Tetragonal Fe2SiGe from first principles

This crystal was modelled from FeSi (Pm-3m) by replacing 50% of the Si by Ge in an ordered pattern.

We optimised the atoms and lattice with plane-wave PBEsol in VASP, keeping the symmetry. We then ran r2SCAN+SOC (VASP) on the result. For comparison we relaxed it with the hybrid HSE06 (our DFT code) and the machine-learned potential PET-OMat-S.

Computing times, on virtual CPUs of a shared AMD EPYC server
Method | k-points | One run
PBEsol (VASP) | 9×9×12 | not given
r2SCAN (our DFT code) | 9×9×12 | 14 s on 1 CPU
r2SCAN+SOC (VASP) | 9×9×12 | not given
HSE06 (our DFT code) | 7×7×10 | 36 s on 2 CPUs
RPA@PBEsol (VASP) | n/a | not given
PET-OMat-S | n/a | under 1 s on 1 CPU
PBEsol+DMFT (w2dynamics) | 24×16×16 | not given
One run is the wall time to compute the 4-atom cell from scratch, at fixed geometry with those k-points, plus any analysis of its bands, orbitals and charges, which differs between methods. The RPA's time for a cell covers about twenty starts of its program, on the primitive cell and several k-meshes, which count as one run. DMFT's k-points and times are for primitive cells, which can have fewer atoms, and one run covers its bands and all the iterations of its loop.

The properties listed below are for a state with no moment on Fe. HSE06 tends to make a metal's bands too wide and its moments too large, so a GGA is often nearer to measurement. The density of states is a broadened average over interpolated bands, and can be 20% or more from the value at the Fermi level itself.

data_Fe2SiGe
_symmetry_space_group_name_H-M 'P4/mmm'
_symmetry_Int_Tables_number 123
_cell_length_a 3.956
_cell_length_b 3.956
_cell_length_c 2.798
_cell_angle_alpha 90
_cell_angle_beta 90
_cell_angle_gamma 90
loop_
_atom_site_label
_atom_site_fract_x
_atom_site_fract_y
_atom_site_fract_z
Ge1 0.5 0.5 0.5
Si1 0 0 0.5
Fe1 0 0.5 0

At 0 K, PBEsol finds no imaginary vibration at the zone centre. The RPA's numerical error is about 5 meV per atom in a crystal with a clear gap and 15 in one without (40 in a magnetic metal), or at times three times that, so it doesn't resolve smaller differences. Its formation energies count from magnetic elements whose own energies can be 0.1 to 0.2 eV per atom off. In RPA@PBEsol (VASP), at the PBEsol geometry and so with some strain energy, this crystal's formation energy from the elements is −0.076 eV/atom.

Formation energy (eV/atom): PBEsol gives −0.343, HSE06 gives 0.349, PET-OMat-S gives −0.198
Volume per atom (Å³): PBEsol gives 10.95, HSE06 gives 10.67, PET-OMat-S gives 11.24
Bulk modulus (GPa): HSE06 gives 258, PET-OMat-S gives 211
Density of states at E_F (states/eV per atom): PBEsol gives 0.31, HSE06 gives 0.09, r2SCAN+SOC gives 0.16
Shear modulus (GPa): HSE06 gives 72, PET-OMat-S gives 91
Debye temperature from elasticity (K): HSE06 gives 450, PET-OMat-S gives 507

It has no band gap in PBEsol, and the states at the Fermi level are mainly Fe d. It has none in HSE06 either. Dynamical mean-field theory (PBEsol+DMFT in w2dynamics; U = 6.6 eV and J = 0.82 eV on Fe d) describes the paramagnet at 600 K. Such results depend on U and J. The paramagnet is a Fermi liquid. It has a mass enhancement of 1.3 and no large unscreened d moment.